Computed properties of Hf3ZrSn2O2 (C2)

This crystal was derived from Zr3O (P6322) by making a 1 + 1 superlattice of Zr and Hf (0001) planes, then replacing 66.7% of the Zr by Sn in an ordered pattern.

The geometry is from PBEsol (VASP, 520 eV cutoff) under symmetry constraints. Single-point runs followed with SCAN (VASP).

Computing times, on virtual CPUs of a shared server
Method | k-points | One run
PBEsol (VASP) | 7×8×8 | 4.1 min on 2 CPUs
SCAN (VASP) | 7×8×8 | 4.4 min on 6 CPUs
One run is the wall time to compute the 8-atom cell from scratch, at fixed geometry with those k-points, plus any analysis of its bands, orbitals and charges, which differs between methods.

An atom moved by 1.1 Å as the cell relaxed, so its bonds may not be those that it was built with. The cell's proportions changed by 39% as it relaxed. The density of states is a broadened average over interpolated bands, and can be 20% or more from the value at the Fermi level itself.

The crystal is monoclinic, C2 (No. 5), with a = 9.752 Å, b = 5.751 Å, c = 5.553 Å, β = 108.1°. Its sites are O 4c (0.109, 0.440, 0.390); Hf 4c (0.192, 0.117, 0.535), 2b (0, 0.706, 1/2); Sn 4c (0.164, 0.902, 0.009); Zr 2a (0, 0.377, 0).

Formation energy (eV/atom): PBEsol gives −1.417
Volume per atom (Å³): PBEsol gives 18.51
Density of states within 0.4 eV of E_F (states/eV per atom): PBEsol gives 0.60, SCAN gives 0.55

It has no band gap in PBEsol, and the states at the Fermi level are mainly Hf d and Zr d. Local-orbital PBEsol in the program CP2K has no result, as its relaxation didn't settle in 14 steps. The machine-learned potential MACE-MPA-0 has no result, as it relaxes the crystal to another structure.